Trigonal InSiTe3 from first principles

InSiTe3 was derived from InGeTe3 (R-3) by replacing Ge by Si.

Our DFT code relaxed the cell in r2SCAN+D3(BJ), with our DFT code's soft PAW datasets, plane waves to 500 eV, Gaussian smearing of 0.02 eV. A copy was also relaxed with the hybrid HSE06+D3(BJ) (our DFT code) and rVV10 (our DFT code).

Computing times, on virtual CPUs of a shared AMD EPYC server
Method | k-points | One run
r2SCAN+D3(BJ) (our DFT code) | 4×4×4 | 39 s on 1 CPU
r2SCAN+D3(BJ) (VASP) | 4×4×4 | not given
rVV10 (our DFT code) | 4×4×4 | 32 s on 1 CPU
r2SCAN+rVV10 (VASP) | 4×4×4 | not given
DD-r2SCANH (VASP) | 2×2×2 | not given
HSE06+D3(BJ) (our DFT code) | 2×2×2 | 40 s on 1 CPU
One run is the wall time to compute the 10-atom cell from scratch, at fixed geometry with those k-points, plus any analysis of its bands, orbitals and charges, which differs between methods. One run of DD-r2SCANH (VASP) leaves out the run for its permittivity. Semilocal runs correct the energies, forces and stresses of HSE06+D3(BJ) (our DFT code) for a coarse k-mesh, and a single run's time leaves them out.

Spin-orbit coupling is left out of the properties listed below, though the crystal holds Te. HSE06+D3(BJ) (our DFT code): In tests on layered crystals, this functional made a layer's own lattice about 1% too small, and put the layers about 3% too close. The HSE06+D3(BJ) k-mesh is coarse, which can put its gap about 0.05 eV off.

The crystal is trigonal (R-3). Its primitive cell in fractional coordinates:
a, b, c = 8.294, 8.294, 8.294 Å; α, β, γ = 50.48°, 50.48°, 50.48°
Si 0.5534 0.5534 0.5534
Si 0.4466 0.4466 0.4466
In 0.8333 0.8333 0.8333
In 0.1667 0.1667 0.1667
Te 0.9264 0.2484 0.5871
Te 0.0736 0.7516 0.4129
Te 0.2484 0.5871 0.9264
Te 0.7516 0.4129 0.0736
Te 0.5871 0.9264 0.2484
Te 0.4129 0.0736 0.7516

Band gap (eV): r2SCAN+D3(BJ) gives 1.02, HSE06+D3(BJ) gives 1.21, rVV10 gives 0.36
Formation energy (eV/atom): r2SCAN+D3(BJ) gives −0.300, HSE06+D3(BJ) gives −0.276, rVV10 gives −0.177
Volume per atom (Å³): r2SCAN+D3(BJ) gives 31.28, HSE06+D3(BJ) gives 28.94, rVV10 gives 32.22
Bulk modulus (GPa): HSE06+D3(BJ) gives 35, rVV10 gives 28
Harmonic-mean electron mass (m_e): r2SCAN+D3(BJ) gives 0.338, rVV10 gives 0.075

In r2SCAN+D3(BJ) the gap is nearly direct; the valence edge is mainly Te p; the conduction edge is mainly Te p and In s.

At 0 K, r2SCAN+D3(BJ) finds no imaginary vibration at the zone centre.